Relaxed structures: CeRh2Ge2

Films of CeRh2Ge2 with (100) faces were cut to different thicknesses. Each has the bulk's composition, and bare surfaces. The in-plane lattice was held at the bulk's, and all atoms relaxed.

CeRh2Ge2 (I4/mmm), spin-polarized, relaxed in PBEsol:
{"group": "I4/mmm", "cell": {"a": 4.107, "c": 10.364}, "sites": [["Ce", "2a", 0, 0, 0], ["Ge", "4e", 0, 0, 0.378], ["Rh", "4d", 0, 0.5, 0.25]]}

The (100) surface of CeRh2Ge2 (I4/mmm), 4.1 Å film, spin-polarized, relaxed in PBEsol:
10
Lattice="10.3645 0 0 0 4.1067 0 0 0 15.0531" pbc="T T F"
Ge 3.177 2.053 5.949
Ge 7.187 2.053 5.949
Ce 0 0 6.725
Rh 3.624 0 7.213
Rh 6.741 0 7.213
Rh 1.558 2.053 7.84
Rh 8.806 2.053 7.84
Ce 5.182 2.053 8.328
Ge 2.005 0 9.104
Ge 8.36 0 9.104

The (100) surface of CeRh2Ge2 (I4/mmm), 6.2 Å film, spin-polarized, relaxed in PBEsol:
15
Lattice="10.3645 0 0 0 4.1067 0 0 0 17.1062" pbc="T T F"
Ge 1.347 2.053 6.381
Ge 9.018 2.053 6.381
Rh 2.551 0 6.626
Rh 7.813 0 6.626
Ce 5.182 2.053 6.559
Ce 0 0 8.553
Ge 3.924 0 8.553
Ge 6.44 0 8.553
Rh 2.596 2.053 8.553
Rh 7.768 2.053 8.553
Rh 2.551 0 10.48
Rh 7.813 0 10.48
Ce 5.182 2.053 10.547
Ge 1.347 2.053 10.725
Ge 9.018 2.053 10.725

The (100) surface of CeRh2Ge2 (I4/mmm), 8.2 Å film, spin-polarized, relaxed in PBEsol:
20
Lattice="10.3645 0 0 0 4.1067 0 0 0 19.1592" pbc="T T F"
Ge 1.488 2.053 6.3
Ge 8.876 2.053 6.3
Ce 5.182 2.053 6.635
Rh 2.671 0 6.655
Rh 7.693 0 6.655
Ce 0 0 8.225
Rh 2.647 2.053 8.541
Rh 7.717 2.053 8.541
Ge 3.945 0 8.686
Ge 6.42 0 8.686
Ge 1.237 2.053 10.473
Ge 9.127 2.053 10.473
Rh 2.535 0 10.619
Rh 7.83 0 10.619
Ce 5.182 2.053 10.935
Ce 0 0 12.524
Rh 2.511 2.053 12.505
Rh 7.853 2.053 12.505
Ge 3.694 0 12.859
Ge 6.671 0 12.859
